Relaxed structures: B2O3

Biaxial strain was applied to B2O3 in the (0001) plane. Positive strain is tensile. The atoms and the rest of the lattice relaxed, so that the only stress is the imposed one.

B2O3 (R-3c), +1% biaxial strain in the (0001) plane, relaxed in r2SCAN+rVV10 (VASP):
{"group": "R-3c", "cell": {"a": 4.403, "c": 17.531}, "sites": [["B", "12c", 0, 0, 0.0848], ["O", "18e", 0, 0.3833, 0.75]]}

B2O3 (R-3c), +1% biaxial strain in the (0001) plane, relaxed in rev-vdW-DF2 (VASP):
{"group": "R-3c", "cell": {"a": 4.43, "c": 18.011}, "sites": [["B", "12c", 0, 0, 0.0846], ["O", "18e", 0, 0.384, 0.75]]}

B2O3 (R-3c), +2% biaxial strain in the (0001) plane, relaxed in r2SCAN+rVV10 (VASP):
{"group": "R-3c", "cell": {"a": 4.447, "c": 17.568}, "sites": [["B", "12c", 0, 0, 0.0848], ["O", "18e", 0, 0.3895, 0.75]]}

B2O3 (R-3c), +2% biaxial strain in the (0001) plane, relaxed in rev-vdW-DF2 (VASP):
{"group": "R-3c", "cell": {"a": 4.474, "c": 18.055}, "sites": [["B", "12c", 0, 0, 0.0846], ["O", "18e", 0, 0.3902, 0.25]]}

B2O3 (R-3c), +3% biaxial strain in the (0001) plane, relaxed in r2SCAN+rVV10 (VASP) (doubtful: two programs disagree under rev-vdW-DF2):
{"group": "R-3c", "cell": {"a": 4.49, "c": 17.613}, "sites": [["B", "12c", 0, 0, 0.0847], ["O", "18e", 0, 0.396, 0.25]]}

B2O3 (R-3c), +3% biaxial strain in the (0001) plane, relaxed in rev-vdW-DF2 (VASP) (doubtful: two programs disagree under rev-vdW-DF2):
{"group": "R-3c", "cell": {"a": 4.518, "c": 18.112}, "sites": [["B", "12c", 0, 0, 0.0845], ["O", "18e", 0, 0.3968, 0.75]]}

B2O3 (R-3c), +3% biaxial strain in the (0001) plane, other dimensions held, relaxed in r2SCAN+rVV10 (VASP):
{"group": "R-3c", "cell": {"a": 4.49, "c": 17.499}, "sites": [["B", "12c", 0, 0, 0.0848], ["O", "18e", 0, 0.3959, 0.25]]}

B2O3 (R-3c), +3% biaxial strain in the (0001) plane, other dimensions held, relaxed in rev-vdW-DF2 (VASP):
{"group": "R-3c", "cell": {"a": 4.518, "c": 17.963}, "sites": [["B", "12c", 0, 0, 0.0846], ["O", "18e", 0, 0.3967, 0.75]]}
